Computed properties of Li4TiCO6 (C2)

The starting structure is that of Li2CO3 (C2/c), with half of the C replaced by Ti in one ordered arrangement.

How was it computed?
We optimised the atoms and lattice with plane-wave r2SCAN in our DFT code, keeping the symmetry. We then ran the hybrid HSE06 (our DFT code) on the result. For comparison we relaxed it with PBEsol (our DFT code).

Computing times, on virtual CPUs of a shared Intel Xeon (Granite Rapids) server
Method | k-points | One run
r2SCAN (our DFT code) | 6×6×6 | 1.8 min on 1 CPU
r2SCAN (VASP) | 6×6×6 | not given
PBEsol (our DFT code) | 6×6×6 | 97 s on 1 CPU
MS2 (VASP) | 6×6×6 | not given
HSE06 (our DFT code) | 3×3×3 | 79 s on 1 CPU
One run is the wall time to compute the 12-atom cell from scratch, at fixed geometry with those k-points, plus any analysis of its bands, orbitals and charges, which differs between methods.

A machine-learned potential finds that this structure, once disturbed, distorts and gains at least 6 meV per atom. The formation energy's elemental references include diamond-cubic C.

Where are the atoms?
data_Li4TiCO6
_symmetry_space_group_name_H-M 'C2'
_symmetry_Int_Tables_number 5
_cell_length_a 9.585
_cell_length_b 5.384
_cell_length_c 5.604
_cell_angle_alpha 90
_cell_angle_beta 124.55
_cell_angle_gamma 90
loop_
_atom_site_label
_atom_site_fract_x
_atom_site_fract_y
_atom_site_fract_z
Li1 0.1583 0.4237 0.4943
Li2 0.3384 0.0825 0.0253
C1 0 0.9195 0.5
O1 0 0.3996 0
O2 0 0.6837 0.5
O3 0.1901 0.9153 0.0883
O4 0.0976 0.0438 0.4508
Ti1 0 0.0665 0

What does the calculation predict?
Method | Band gap (eV) | Formation energy (eV/atom) | Volume per atom (Å³) | Harmonic-mean hole mass (m_e)
r2SCAN | 4.67 | −2.343 | 9.92 | 2.03
HSE06 | 6.08 | n/a | n/a | n/a
PBEsol | 4.18 | −2.226 | 9.88 | 1.96

In r2SCAN the gap is nearly direct; the valence edge is mainly O p; the conduction edge is mainly Ti d.

What is known of its stability?
At 0 K, the machine-learned potential MACE-MPA-0 finds it unstable, with imaginary vibration at the zone centre (down to 56i cm⁻¹).